Computed properties of ZrSn3S2Se6 (P3m1)

This crystal was built from HfSn3S2Se6 (P3m1; itself made from SnSe2 by substitution) by replacing Hf by Zr.

Method
PBE+D3(BJ): plane-wave DFT (VASP), gave the structure
HSE06@PBE: hybrid DFT (GPAW), at the PBE+D3(BJ) geometry
LDA: plane-wave DFT (GPAW), at the PBE+D3(BJ) geometry

Computing times, on virtual CPUs of a shared server
Method | k-points | One run
PBE+D3(BJ) (VASP) | 9×9×1 | not given
LDA (GPAW) | 9×9×1 | 3.7 min on 2 CPUs
HSE06@PBE (GPAW) | 5×5×1 | 1.8 min on 4 CPUs
One run is the wall time to compute the 12-atom cell from scratch, at fixed geometry with those k-points, plus any analysis of its bands, orbitals and charges, which differs between methods.

The HSE06@PBE k-mesh misses a band edge, which was reached by a step of 0.27 eV along the PBE+D3(BJ) bands. The formation energy's elemental references include the S8 molecule. In PBE+D3(BJ), the valence edge lies off the points of symmetry and was only roughly located, which at times puts the hole mass 10% or more off.

Structure
data_ZrSn3S2Se6
_symmetry_space_group_name_H-M 'P3m1'
_symmetry_Int_Tables_number 156
_cell_length_a 3.778
_cell_length_b 3.778
_cell_length_c 23.881
_cell_angle_alpha 90
_cell_angle_beta 90
_cell_angle_gamma 120
loop_
_atom_site_label
_atom_site_fract_x
_atom_site_fract_y
_atom_site_fract_z
S1 0.3333 0.6667 0.6824
S2 0.3333 0.6667 0.442
Se1 0.6667 0.3333 0.8104
Se2 0.3333 0.6667 0.9309
Se3 0.6667 0.3333 0.5664
Se4 0.6667 0.3333 0.3212
Se5 0.6667 0.3333 0.0662
Se6 0.3333 0.6667 0.1861
Sn1 0 0 0.9986
Sn2 0 0 0.743
Sn3 0 0 0.2537
Zr1 0 0 0.499

Properties
Property | Method and value
Band gap (eV) | PBE+D3(BJ) gives 0.49, HSE06@PBE gives 1.20, LDA gives 0.37
Formation energy (eV/atom) | PBE+D3(BJ) gives −0.663
Volume per atom (Å³) | PBE+D3(BJ) gives 24.60
Harmonic-mean hole mass (m_e) | PBE+D3(BJ) gives 0.57

In PBE+D3(BJ) the gap is indirect; the valence edge is mainly Se p and S p; the conduction edge is mainly Zr d and Sn s.